Relaxed structures: LiGaTe2

In LiGaTe2, a fraction x of the Li atoms was replaced by Ag. Every composition used one cell of 8 atoms with 2 of these sites, and the atoms and the lattice relaxed.

LiAgGa2Te4 (I-4), relaxed in LDA (Quantum ESPRESSO):
{"group": "I-4", "cell": {"a": 6.198, "c": 11.855}, "sites": [["Ag", "2b", 0, 0, 0.5], ["Ga", "2a", 0, 0, 0], ["Ga", "2c", 0, 0.5, 0.25], ["Li", "2d", 0, 0.5, 0.75], ["Te", "8g", 0.2391, 0.7538, 0.1272]]}
